Relaxed structures: HfTi2Al2

Films of HfTi2Al2 with (100) faces were cut to different thicknesses. Each has the bulk's composition, and bare surfaces. Indices refer to the conventional cell of the ordered crystal (P4/mbm). The in-plane lattice was held at the bulk's, and all atoms relaxed.

HfTi2Al2 (P4/mbm), relaxed in PBEsol:
{"group": "P4/mbm", "cell": {"a": 7.373, "c": 3.17}, "sites": [["Al", "4g", 0.1225, 0.3775, 0], ["Hf", "2a", 0, 0, 0], ["Ti", "4h", 0.1757, 0.6757, 0.5]]}

The (100) surface of HfTi2Al2 (P4/mbm), 3.7 Å film, relaxed in r2SCAN:
5
Lattice="7.4078 0 0 0 3.2028 0 0 0 15.5915" pbc="T T F"
Al 0.786 0 6.706
Ti 5.905 1.601 6.775
Hf 3.704 0 7.796
Ti 1.503 1.601 8.816
Al 6.622 0 8.885

The (100) surface of HfTi2Al2 (P4/mbm), 3.7 Å film, relaxed in PBEsol:
5
Lattice="7.3734 0 0 0 3.1702 0 0 0 15.5915" pbc="T T F"
Al 0.78 0 6.704
Ti 5.855 1.585 6.788
Hf 3.687 0 7.796
Ti 1.518 1.585 8.803
Al 6.594 0 8.887

The (100) surface of HfTi2Al2 (P4/mbm), 7.4 Å film, relaxed in r2SCAN:
10
Lattice="7.4078 0 0 0 3.2028 0 0 0 19.278" pbc="T T F"
Ti 6.002 1.601 6.59
Al 0.878 0 6.776
Hf 3.797 0 7.86
Al 6.531 0 8.711
Ti 1.312 1.601 9.04
Ti 5.016 1.601 10.238
Al 2.827 0 10.567
Hf 0.093 0 11.418
Al 4.582 0 12.502
Ti 2.298 1.601 12.688

The (100) surface of HfTi2Al2 (P4/mbm), 7.4 Å film, relaxed in PBEsol:
10
Lattice="7.3734 0 0 0 3.1702 0 0 0 19.278" pbc="T T F"
Ti 5.948 1.585 6.607
Al 0.881 0 6.773
Hf 3.774 0 7.88
Al 6.508 0 8.708
Ti 1.323 1.585 9.038
Ti 5.009 1.585 10.24
Al 2.821 0 10.57
Hf 0.087 0 11.398
Al 4.568 0 12.505
Ti 2.261 1.585 12.671

The (100) surface of HfTi2Al2 (P4/mbm), 11.1 Å film, relaxed in r2SCAN:
15
Lattice="7.4078 0 0 0 3.2028 0 0 0 22.9646" pbc="T T F"
Ti 5.977 1.601 6.586
Al 0.849 0 6.767
Hf 3.773 0 7.848
Al 6.525 0 8.709
Ti 1.297 1.601 9.024
Ti 4.986 1.601 10.172
Al 2.777 0 10.578
Hf 0 0 11.482
Al 4.631 0 12.386
Ti 2.422 1.601 12.792
Ti 6.11 1.601 13.941
Al 0.882 0 14.256
Hf 3.635 0 15.116
Al 6.559 0 16.197
Ti 1.431 1.601 16.379

The (100) surface of HfTi2Al2 (P4/mbm), 11.1 Å film, relaxed in PBEsol:
15
Lattice="7.3734 0 0 0 3.1702 0 0 0 22.9646" pbc="T T F"
Ti 5.921 1.585 6.611
Al 0.844 0 6.771
Hf 3.751 0 7.88
Al 6.502 0 8.719
Ti 1.306 1.585 9.022
Ti 4.967 1.585 10.173
Al 2.76 0 10.587
Hf 0 0 11.482
Al 4.613 0 12.377
Ti 2.406 1.585 12.792
Ti 6.067 1.585 13.942
Al 0.872 0 14.246
Hf 3.622 0 15.085
Al 6.529 0 16.193
Ti 1.453 1.585 16.354

The (100) surface of HfTi2Al2 (P4/mbm), 14.7 Å film, relaxed in r2SCAN:
20
Lattice="7.4078 0 0 0 3.2028 0 0 0 26.6512" pbc="T T F"
Ti 5.99 1.601 6.577
Al 0.861 0 6.76
Hf 3.787 0 7.836
Al 6.537 0 8.701
Ti 1.307 1.601 9.02
Ti 4.998 1.601 10.165
Al 2.793 0 10.564
Hf 0.018 0 11.473
Al 4.627 0 12.379
Ti 2.419 1.601 12.771
Ti 6.123 1.601 13.88
Al 0.923 0 14.273
Hf 3.721 0 15.178
Al 6.497 0 16.088
Ti 1.294 1.601 16.487
Ti 5.011 1.601 17.631
Al 2.833 0 17.95
Hf 0.083 0 18.815
Al 4.565 0 19.891
Ti 2.286 1.601 20.074

The (100) surface of HfTi2Al2 (P4/mbm), 14.7 Å film, relaxed in PBEsol:
20
Lattice="7.3734 0 0 0 3.1702 0 0 0 26.6512" pbc="T T F"
Ti 5.935 1.585 6.612
Al 0.857 0 6.771
Hf 3.765 0 7.875
Al 6.515 0 8.719
Ti 1.318 1.585 9.024
Ti 4.982 1.585 10.173
Al 2.778 0 10.58
Hf 0.019 0 11.483
Al 4.607 0 12.379
Ti 2.406 1.585 12.777
Ti 6.092 1.585 13.874
Al 0.92 0 14.272
Hf 3.705 0 15.169
Al 6.465 0 16.072
Ti 1.295 1.585 16.478
Ti 5.004 1.585 17.627
Al 2.828 0 17.932
Hf 0.078 0 18.776
Al 4.544 0 19.88
Ti 2.248 1.585 20.039
